Relaxed structures: CaMg5Sc4

One point defect at a time was put into CaMg5Sc4: Mg vacancy (site 3 of 3); Ca-on-Mg antisite (site 3 of 3). The perfect cell has 40 atoms. Its lattice was held, and the atoms relaxed.

CaMg5Sc4 (P4/mmm), relaxed in r2SCAN:
{"group": "P4/mmm", "cell": {"a": 3.653, "c": 18.523}, "sites": [["Ca", "1a", 0, 0, 0], ["Mg", "1d", 0.5, 0.5, 0.5], ["Mg", "2h", 0.5, 0.5, 0.1201], ["Mg", "2h", 0.5, 0.5, 0.3098], ["Sc", "2g", 0, 0, 0.2158], ["Sc", "2g", 0, 0, 0.405]]}

CaMg5Sc4 (P4/mmm), relaxed in r2SCAN+D3(BJ)-ATM:
{"group": "P4/mmm", "cell": {"a": 3.632, "c": 18.41}, "sites": [["Ca", "1a", 0, 0, 0], ["Mg", "1d", 0.5, 0.5, 0.5], ["Mg", "2h", 0.5, 0.5, 0.1197], ["Mg", "2h", 0.5, 0.5, 0.3097], ["Sc", "2g", 0, 0, 0.2156], ["Sc", "2g", 0, 0, 0.405]]}

A neutral Mg vacancy (site 3 of 3) in CaMg5Sc4 (P4/mmm), 40-atom cell, relaxed in r2SCAN:
{"group": "I4mm", "cell": {"a": 7.306, "c": 37.045}, "sites": [["Ca", "8c", 0.2478, 0.2478, 0.7507], ["Mg", "2a", 0, 0, 0.0951], ["Mg", "2a", 0, 0, 0.1907], ["Mg", "2a", 0, 0, 0.307], ["Mg", "2a", 0, 0, 0.5031], ["Mg", "2a", 0, 0, 0.5935], ["Mg", "2a", 0, 0, 0.6896], ["Mg", "2a", 0, 0, 0.8148], ["Mg", "2a", 0, 0, 0.9049], ["Mg", "2a", 0, 0, 0.9957], ["Mg", "4b", 0, 0.5, 0.0943], ["Mg", "4b", 0, 0.5, 0.1899], ["Mg", "4b", 0, 0.5, 0.3119], ["Mg", "4b", 0, 0.5, 0.4053], ["Mg", "4b", 0, 0.5, 0.4986], ["Sc", "8c", 0.2339, 0.2339, 0.3607], ["Sc", "8c", 0.2353, 0.2353, 0.4506], ["Sc", "8c", 0.2456, 0.2456, 0.0465], ["Sc", "8c", 0.2498, 0.2498, 0.6416]]}

A neutral Mg vacancy (site 3 of 3) in CaMg5Sc4 (P4/mmm), 40-atom cell, relaxed in PBEsol:
{"group": "I4mm", "cell": {"a": 7.23, "c": 36.704}, "sites": [["Ca", "8c", 0.2477, 0.2477, 0.7507], ["Mg", "2a", 0, 0, 0.0951], ["Mg", "2a", 0, 0, 0.1907], ["Mg", "2a", 0, 0, 0.307], ["Mg", "2a", 0, 0, 0.5033], ["Mg", "2a", 0, 0, 0.5931], ["Mg", "2a", 0, 0, 0.6897], ["Mg", "2a", 0, 0, 0.8151], ["Mg", "2a", 0, 0, 0.9051], ["Mg", "2a", 0, 0, 0.9952], ["Mg", "4b", 0, 0.5, 0.0941], ["Mg", "4b", 0, 0.5, 0.1899], ["Mg", "4b", 0, 0.5, 0.3121], ["Mg", "4b", 0, 0.5, 0.4055], ["Mg", "4b", 0, 0.5, 0.4985], ["Sc", "8c", 0.2325, 0.2325, 0.3611], ["Sc", "8c", 0.2339, 0.2339, 0.4506], ["Sc", "8c", 0.2444, 0.2444, 0.0464], ["Sc", "8c", 0.2496, 0.2496, 0.6413]]}

A neutral Mg vacancy (site 3 of 3) in CaMg5Sc4 (P4/mmm), 40-atom cell, relaxed in r2SCAN+D3(BJ)-ATM:
{"group": "I4mm", "cell": {"a": 7.263, "c": 36.821}, "sites": [["Ca", "8c", 0.2476, 0.2476, 0.7507], ["Mg", "2a", 0, 0, 0.0951], ["Mg", "2a", 0, 0, 0.191], ["Mg", "2a", 0, 0, 0.3067], ["Mg", "2a", 0, 0, 0.5031], ["Mg", "2a", 0, 0, 0.5935], ["Mg", "2a", 0, 0, 0.6898], ["Mg", "2a", 0, 0, 0.8147], ["Mg", "2a", 0, 0, 0.9049], ["Mg", "2a", 0, 0, 0.9956], ["Mg", "4b", 0, 0.5, 0.0944], ["Mg", "4b", 0, 0.5, 0.1901], ["Mg", "4b", 0, 0.5, 0.3118], ["Mg", "4b", 0, 0.5, 0.4052], ["Mg", "4b", 0, 0.5, 0.4986], ["Sc", "8c", 0.2336, 0.2336, 0.3606], ["Sc", "8c", 0.235, 0.235, 0.4505], ["Sc", "8c", 0.2454, 0.2454, 0.0465], ["Sc", "8c", 0.2499, 0.2499, 0.6418]]}

A neutral Ca-on-Mg antisite (site 3 of 3) in CaMg5Sc4 (P4/mmm), 40-atom cell, relaxed in r2SCAN:
{"group": "I4mm", "cell": {"a": 7.306, "c": 37.045}, "sites": [["Ca", "2a", 0, 0, 0.4037], ["Ca", "8c", 0.2486, 0.2486, 0.2489], ["Mg", "2a", 0, 0, 0.0034], ["Mg", "2a", 0, 0, 0.0958], ["Mg", "2a", 0, 0, 0.1894], ["Mg", "2a", 0, 0, 0.3096], ["Mg", "2a", 0, 0, 0.5003], ["Mg", "2a", 0, 0, 0.5957], ["Mg", "2a", 0, 0, 0.6904], ["Mg", "2a", 0, 0, 0.8056], ["Mg", "2a", 0, 0, 0.9053], ["Mg", "4b", 0, 0.5, 0.0015], ["Mg", "4b", 0, 0.5, 0.0959], ["Mg", "4b", 0, 0.5, 0.1896], ["Mg", "4b", 0, 0.5, 0.3085], ["Mg", "4b", 0, 0.5, 0.4047], ["Sc", "8c", 0.2383, 0.2383, 0.8552], ["Sc", "8c", 0.2403, 0.2403, 0.9548], ["Sc", "8c", 0.2492, 0.2492, 0.6424], ["Sc", "8c", 0.2494, 0.2494, 0.5487]]}

A neutral Ca-on-Mg antisite (site 3 of 3) in CaMg5Sc4 (P4/mmm), 40-atom cell, relaxed in PBEsol:
{"group": "I4mm", "cell": {"a": 7.23, "c": 36.704}, "sites": [["Ca", "2a", 0, 0, 0.4038], ["Ca", "8c", 0.2484, 0.2484, 0.2489], ["Mg", "2a", 0, 0, 0.0035], ["Mg", "2a", 0, 0, 0.0956], ["Mg", "2a", 0, 0, 0.1893], ["Mg", "2a", 0, 0, 0.3098], ["Mg", "2a", 0, 0, 0.5002], ["Mg", "2a", 0, 0, 0.5955], ["Mg", "2a", 0, 0, 0.6906], ["Mg", "2a", 0, 0, 0.8054], ["Mg", "2a", 0, 0, 0.9056], ["Mg", "4b", 0, 0.5, 0.0015], ["Mg", "4b", 0, 0.5, 0.0957], ["Mg", "4b", 0, 0.5, 0.1896], ["Mg", "4b", 0, 0.5, 0.3085], ["Mg", "4b", 0, 0.5, 0.405], ["Sc", "8c", 0.2373, 0.2373, 0.8556], ["Sc", "8c", 0.24, 0.24, 0.9548], ["Sc", "8c", 0.2491, 0.2491, 0.642], ["Sc", "8c", 0.2491, 0.2491, 0.5486]]}

A neutral Ca-on-Mg antisite (site 3 of 3) in CaMg5Sc4 (P4/mmm), 40-atom cell, relaxed in r2SCAN+D3(BJ)-ATM:
{"group": "I4mm", "cell": {"a": 7.263, "c": 36.821}, "sites": [["Ca", "2a", 0, 0, 0.4037], ["Ca", "8c", 0.2486, 0.2486, 0.2489], ["Mg", "2a", 0, 0, 0.0034], ["Mg", "2a", 0, 0, 0.0959], ["Mg", "2a", 0, 0, 0.1896], ["Mg", "2a", 0, 0, 0.3094], ["Mg", "2a", 0, 0, 0.5003], ["Mg", "2a", 0, 0, 0.5957], ["Mg", "2a", 0, 0, 0.6906], ["Mg", "2a", 0, 0, 0.8055], ["Mg", "2a", 0, 0, 0.9052], ["Mg", "4b", 0, 0.5, 0.0015], ["Mg", "4b", 0, 0.5, 0.096], ["Mg", "4b", 0, 0.5, 0.1898], ["Mg", "4b", 0, 0.5, 0.3083], ["Mg", "4b", 0, 0.5, 0.4047], ["Sc", "8c", 0.2385, 0.2385, 0.8551], ["Sc", "8c", 0.2405, 0.2405, 0.9547], ["Sc", "8c", 0.2492, 0.2492, 0.6425], ["Sc", "8c", 0.2495, 0.2495, 0.5487]]}
